Relaxed structures: B4N3P

In B4N3P, every P atom was replaced by As or Sb. Each began in the structure of B4N3P, and the atoms and the lattice relaxed within its symmetry.

B4N3P (P-6m2), unstable to distortion according to a learned potential, relaxed in PBE+D3(BJ) (GPAW):
{"group": "P-6m2", "cell": {"a": 2.724, "c": 13.227}, "sites": [["B", "1e", "2/3", "1/3", 0], ["B", "1f", "2/3", "1/3", 0.5], ["B", "2i", "2/3", "1/3", 0.2532], ["N", "1a", 0, 0, 0], ["N", "2h", "1/3", "2/3", 0.2528], ["P", "1b", 0, 0, 0.5]]}

B4N3As (P-6m2), unstable to distortion according to a learned potential, relaxed in PBE+D3(BJ) (GPAW):
{"group": "P-6m2", "cell": {"a": 2.808, "c": 13.265}, "sites": [["As", "1b", 0, 0, 0.5], ["B", "1e", "2/3", "1/3", 0], ["B", "1f", "2/3", "1/3", 0.5], ["B", "2i", "2/3", "1/3", 0.2532], ["N", "1a", 0, 0, 0], ["N", "2h", "1/3", "2/3", 0.2528]]}

B4N3Sb (P-6m2), unstable to distortion according to a learned potential, relaxed in PBE+D3(BJ) (GPAW):
{"group": "P-6m2", "cell": {"a": 2.983, "c": 13.021}, "sites": [["B", "1e", "2/3", "1/3", 0], ["B", "1f", "2/3", "1/3", 0.5], ["B", "2i", "2/3", "1/3", 0.2511], ["N", "1a", 0, 0, 0], ["N", "2h", "1/3", "2/3", 0.2509], ["Sb", "1b", 0, 0, 0.5]]}

B4N3As (P-6m2), held on the lattice of B4N3P, relaxed in PBE+D3(BJ) (GPAW):
{"group": "P-6m2", "cell": {"a": 2.724, "c": 13.222}, "sites": [["As", "1b", 0, 0, 0.5], ["B", "1e", "2/3", "1/3", 0], ["B", "1f", "2/3", "1/3", 0.5], ["B", "2i", "2/3", "1/3", 0.2532], ["N", "1a", 0, 0, 0], ["N", "2h", "1/3", "2/3", 0.2528]]}
